Relaxed structures: Bi5SbSe9

In a sheet of Bi5SbSe9, every Bi atom was replaced by Sc, Ga or In. Each began in the structure of Bi5SbSe9, and the atoms and the in-plane lattice relaxed within its symmetry.

A sheet of Bi5SbSe9, relaxed in PBEsol:
15
Lattice="0.7725 -4.0163 0 10.0636 4.0181 0 0 0 19.9593" pbc="T T F"
Se 1.547 -1.785 6.483
Se 8.514 -0.445 6.486
Se 4.642 0.893 6.496
Bi 6.2 -0.89 8.07
Bi 2.315 0.445 8.06
Bi 9.292 1.787 8.058
Se 3.868 -1.338 10.003
Se 10.833 0.001 9.986
Se 6.973 1.341 9.999
Bi 1.531 -1.788 11.906
Sb 8.497 -0.448 11.875
Bi 4.666 0.897 11.898
Se 6.295 -0.872 13.439
Se 9.189 1.767 13.402
Se 2.325 0.447 13.475

A sheet of Sc5SbSe9, relaxed in PBEsol:
15
Lattice="0.7254 -3.7716 0 9.4832 3.7796 0 0 0 19.4247" pbc="T T F"
Se 1.421 -1.682 6.593
Se 8.027 -0.412 6.618
Se 4.359 0.838 6.573
Sc 5.827 -0.835 7.916
Sc 2.181 0.42 7.886
Sc 8.737 1.681 7.962
Se 6.483 1.247 9.648
Se 3.641 -1.255 9.66
Se 0.06 0.012 9.682
Sc 4.367 0.84 11.344
Sc 1.531 -1.661 11.357
Sb 8.006 -0.416 11.706
Se 2.208 0.425 12.749
Se 5.694 -0.86 12.889
Se 8.917 1.715 13.059

A sheet of Ga5SbSe9, relaxed in PBEsol:
15
Lattice="0.7076 -3.6789 0 9.1082 3.6594 0 0 0 19.1767" pbc="T T F"
Se 6.881 -0.584 5.731
Se 0.844 -1.745 6.288
Se 3.66 0.704 6.828
Ga 7.613 1.464 6.766
Ga 1.42 0.273 7.561
Ga 5.313 -0.886 7.939
Se 6.56 1.262 8.923
Se 0.704 0.135 9.823
Se 4.283 -1.084 10.289
Sb 7.908 -0.387 11.314
Ga 1.977 -1.527 11.376
Ga 4.436 0.853 12.044
Se 8.816 1.696 12.684
Se 2.264 0.436 12.994
Se 6.032 -0.747 13.225

A sheet of In5SbSe9, relaxed in PBEsol:
15
Lattice="0.7484 -3.8911 0 9.6739 3.8782 0 0 0 19.5338" pbc="T T F"
Se 8.106 -0.458 6.469
Se 1.399 -1.749 6.581
Se 4.368 0.84 6.606
In 8.801 1.693 7.818
In 5.915 -0.88 7.922
In 2.143 0.412 7.907
Se 6.761 1.3 9.642
Se 3.888 -1.27 9.848
Se 0.236 0.045 9.797
In 1.504 -1.728 11.622
Sb 8.222 -0.436 11.566
In 4.422 0.85 11.601
Se 6.024 -0.859 12.967
Se 2.237 0.43 13.024
Se 8.93 1.718 13.089

A sheet of In5SbSe9, held on the lattice of Bi5SbSe9, relaxed in PBEsol:
15
Lattice="0.7726 -4.0167 0 10.0634 4.0182 0 0 0 19.9593" pbc="T T F"
Se 8.306 -0.485 6.668
Se 1.364 -1.82 6.893
Se 4.464 0.859 6.945
In 9.037 1.738 7.915
In 2.161 0.416 8.141
In 6.098 -0.91 8.194
Se 7.146 1.374 9.805
Se 4.177 -1.279 10.097
Se 0.38 0.073 10.089
Sb 8.591 -0.43 11.699
In 4.591 0.883 11.822
In 1.539 -1.787 11.886
Se 6.35 -0.861 13.06
Se 2.369 0.456 13.204
Se 9.28 1.785 13.22
